GdFe2Ni6Si3 (C2/c)

The starting structure is that of GdNi8Si3 (C2/c), with the Ni on one of its sites replaced by Fe.

VASP relaxed the atoms and the lattice in PBE+U, with PBE PAW potentials (Si, Fe_pv, Ni_pv, Gd), a 520 eV cutoff, Gaussian smearing of 0.1 eV, U = 6 eV on Gd f and 5×5×4 k-points along the computed cell's own vectors. The spins are collinear and spin–orbit coupling is left out, so no moment has an orbital part. An atom's moment is the part within a sphere round it, so the atoms' moments needn't add up to the cell's. In a test, such moments on V to Ni lay typically 0.2 to 0.4 μB from measured ordered moments. In a test, a search of spin orders like the one below ended with antiparallel spins for three in four known antiferromagnets, and with parallel ones for seven in eight ferromagnets.

Computing times, on virtual CPUs of a shared Intel Xeon server
Method | k-points | Work | Runs | Total CPU time
PBE+U (VASP) | 5×5×4 | 1 cell of 24 atoms, relaxed | 4 | 38 h
A total includes any relaxation, mostly from another method's geometry, and further runs for band edges, spin states, other properties or references, whose cells and meshes can differ.

The PBE+U formation energy is against the pure elements, each relaxed by the same method, and has no fitted corrections. In a test on known compounds, such values lay typically 0.05 eV per atom from measured enthalpies, and over 0.18 in one case of ten. It doesn't show whether the crystal is stable against other compounds.

The crystal is monoclinic, C2/c (No. 15), with a = 6.377 Å, b = 13.710 Å, c = 7.498 Å, β = 113.7°. These and the sites are of the conventional cell, and the computed one has 24 atoms.

Element | Site | Position | Spin moment in PBE+U (μB)
Si | 8f | 0.2335, 0.0436, 0.3254 | 0.01
Si | 4c | 1/4, 1/4, 0 | 0.03
Fe | 8f | 0.0221, 0.1672, 0.4139 | −2.09
Ni | 8f | 0.3591, 0.2104, 0.3344 | −0.22
Ni | 8f | 0.3638, 0.0755, 0.0692 | −0.02
Ni | 4e | 0, 0.1232, 3/4 | −0.05
Ni | 4a | 0, 0, 0 | −0.28
Gd | 4e | 0, 0.3712, 1/4 | 6.90

Property | Method and value
Net spin moment of the 24-atom cell | PBE+U gives 4.73 μB
Formation energy | PBE+U gives −0.496 eV/atom
Volume | PBE+U gives 12.51 Å³ per atom

In PBE+U the state given has antiparallel spins that don't cancel, and no gap or one of under 0.1 eV. Its spins started with sizes of 3 μB on Fe, 1.5 μB on Ni and 7 μB on Gd. The crystal was first relaxed from a start with the spin of Gd opposed to those of the 3d metals, and two other patterns of signs were then tried at that geometry. The first state is the one given. The nearest other had parallel spins, with a net moment of 23.66 μB for this cell, and lay 6 meV per atom of Fe or Gd above it. So small a difference leaves the true order open. The relaxation kept the symmetry of the atoms and their starting spins. Any distortions of under 0.02 Å were then averaged out.